Crystal record: HfZrTiO6 (Imm2)

The starting structure is that of HfO2 (Fm-3m), with 1/3 of the Hf replaced by Ti and 1/3 of the Hf replaced by Zr in one ordered arrangement.

Structure relaxed by PBE in our DFT code. Also run on that structure: the hybrid HSE06 (our DFT code) and PBE+U (VASP; U = 3 eV on Ti d). Relaxed separately: the machine-learned potential MACE-MPA-0.

Computing times, on virtual CPUs of a shared Intel Xeon (Granite Rapids) server
Method | k-points | One run
PBE (our DFT code) | 9×9×9 | 73 s on 2 CPUs
PBE+U (VASP) | 9×9×9 | not given
SCAN (VASP) | 9×9×9 | not given
HSE06 (our DFT code) | 5×5×5 | 2.6 min on 2 CPUs
MACE-MPA-0 | n/a | under 1 s on 1 CPU
One run is the wall time to compute the 9-atom cell from scratch, at fixed geometry with those k-points, plus any analysis of its bands, orbitals and charges, which differs between methods.

A machine-learned potential finds that this structure, once disturbed, distorts and gains at least 140 meV per atom. The HSE06 k-mesh misses a band edge, which was reached by a step of 0.13 eV along the PBE bands.

The crystal is orthorhombic (Imm2). Its primitive cell in POSCAR format:
HfZrTiO6
1.0
-3.5707 0 0
0 5.0215 0
1.7853 -2.5108 -5.2965
O Ti Zr Hf
6 1 1 1
Direct
0.4949 0.7415 0.9898
0.4949 0.2482 0.9898
0.8338 0.094 0.6676
0.8338 0.5736 0.6676
0.1708 0.4159 0.3416
0.1708 0.9258 0.3416
0.334 0.334 0.668
0.6691 0.6691 0.3382
0.9979 0.9979 0.9959

Hf has 8 O at 2.18 to 2.21 Å; Zr has 8 O at 2.18 to 2.22 Å; Ti has 8 O at 2.11 to 2.15 Å.

Band gap (eV): PBE gives 1.70, HSE06 gives 3.23, PBE+U gives 2.17
Formation energy (eV/atom): PBE gives −3.127
Volume per atom (Å³): PBE gives 10.55, MACE-MPA-0 gives 10.60

In PBE the gap is nearly direct; the valence edge is mainly O p; the conduction edge is mainly Ti d.

At 0 K, MACE-MPA-0 finds it unstable, with imaginary vibration at the zone centre (down to 134i cm⁻¹).